Magnetic moments of CsRb2Cr2F9 (P63/mmc)

The starting structure is that of Cs3Al2F9 (P63/mmc), with Al replaced by Cr, and the Cs on one of its sites replaced by Rb.

Method
VASP relaxed the atoms and the lattice in PBE+U, with PBE PAW potentials (F, Cr_pv, Rb_sv, Cs_sv), a 520 eV cutoff, Gaussian smearing of 0.05 eV, U = 3.7 eV on Cr d and 4×4×2 k-points along the computed cell's own vectors. r2SCAN was run once at that geometry, with no U, from the same starting spins. Its potential for Cr has the 3p shell in the core. The spins are collinear and spin–orbit coupling is left out, so no moment has an orbital part. An atom's moment is the part within a sphere round it, so the atoms' moments needn't add up to the cell's. In a test, such moments on V to Ni lay typically 0.2 to 0.4 μB from measured ordered moments. In a test, a search of spin orders like the one below ended with antiparallel spins for three in four known antiferromagnets, and with parallel ones for seven in eight ferromagnets.

Computing times, on virtual CPUs of a shared server
Method | k-points | Work | Runs | Total CPU time
PBE+U (VASP) | 4×4×2 | 1 cell of 28 atoms, relaxed | 6 | 4.9 h
r2SCAN (VASP) | 4×4×2 | 1 cell of 28 atoms, fixed geometry | 1 | 1.9 h
A total includes any relaxation, mostly from another method's geometry, and further runs for band edges, spin states, other properties or references, whose cells and meshes can differ.

The PBE+U formation energy is against the pure elements, each relaxed by the same method but with no U on Cr. It includes the fitted corrections of Wang et al. (2021) that the Materials Project uses: −0.462 eV for each F and −1.999 eV for each Cr. In a test on known compounds, such values lay typically 0.05 eV per atom from measured enthalpies, and over 0.18 in one case of ten. It doesn't show whether the crystal is stable against other compounds.

Results
Property | Method and value
Net spin moment of the 28-atom cell | PBE+U gives 0.00 μB, r2SCAN gives 0.00 μB
Formation energy | PBE+U gives −3.089 eV/atom
Volume | PBE+U gives 18.33 Å³ per atom

In PBE+U the state given has antiparallel spins that cancel, and a gap at the computed k-points. Its spins started with sizes of 4 μB on Cr. The crystal was first relaxed from a start with parallel spins, and two other patterns of signs were then tried at that geometry. The lower lay 4 meV per atom of Cr below the first state, so it was relaxed in its turn and is the one given. The first had parallel spins, with a net moment of 12.00 μB for this cell. So small a difference leaves the true order open. The relaxation kept the symmetry of the atoms and their starting spins. Any distortions of under 0.02 Å were then averaged out.

Structure
The crystal is hexagonal (P63/mmc). Its 28-atom cell in POSCAR format:
CsRb2Cr2F9
1.0
6.2528 0 0
-3.1264 5.4151 0
0 0 15.1573
F Cr Rb Cs
18 4 4 2
Direct
0.1363 0.2726 0.25
0.8637 0.1363 0.75
0.7274 0.8637 0.25
0.8637 0.7274 0.75
0.1363 0.8637 0.25
0.2726 0.1363 0.75
0.302 0.151 0.093
0.151 0.302 0.593
0.849 0.151 0.093
0.698 0.849 0.593
0.849 0.698 0.093
0.151 0.849 0.593
0.849 0.698 0.407
0.698 0.849 0.907
0.849 0.151 0.407
0.151 0.302 0.907
0.302 0.151 0.407
0.151 0.849 0.907
0 0 0.1566
0 0 0.6566
0 0 0.3434
0 0 0.8434
0.3333 0.6667 0.4474
0.6667 0.3333 0.9474
0.3333 0.6667 0.0526
0.6667 0.3333 0.5526
0.3333 0.6667 0.75
0.6667 0.3333 0.25

Spin moments in μB, in the same order of atoms:
PBE+U: 0.00 0.00 0.00 0.00 0.00 0.00 0.01 0.01 0.01 0.01 0.01 0.01 −0.01 −0.01 −0.01 −0.01 −0.01 −0.01 2.90 2.90 −2.90 −2.90 0.00 0.00 0.00 0.00 0.00 0.00
r2SCAN: 0.00 0.00 0.00 0.00 0.00 0.00 0.02 0.02 0.02 0.02 0.02 0.02 −0.02 −0.02 −0.02 −0.02 −0.02 −0.02 2.84 2.84 −2.84 −2.84 0.00 0.00 0.00 0.00 0.00 0.00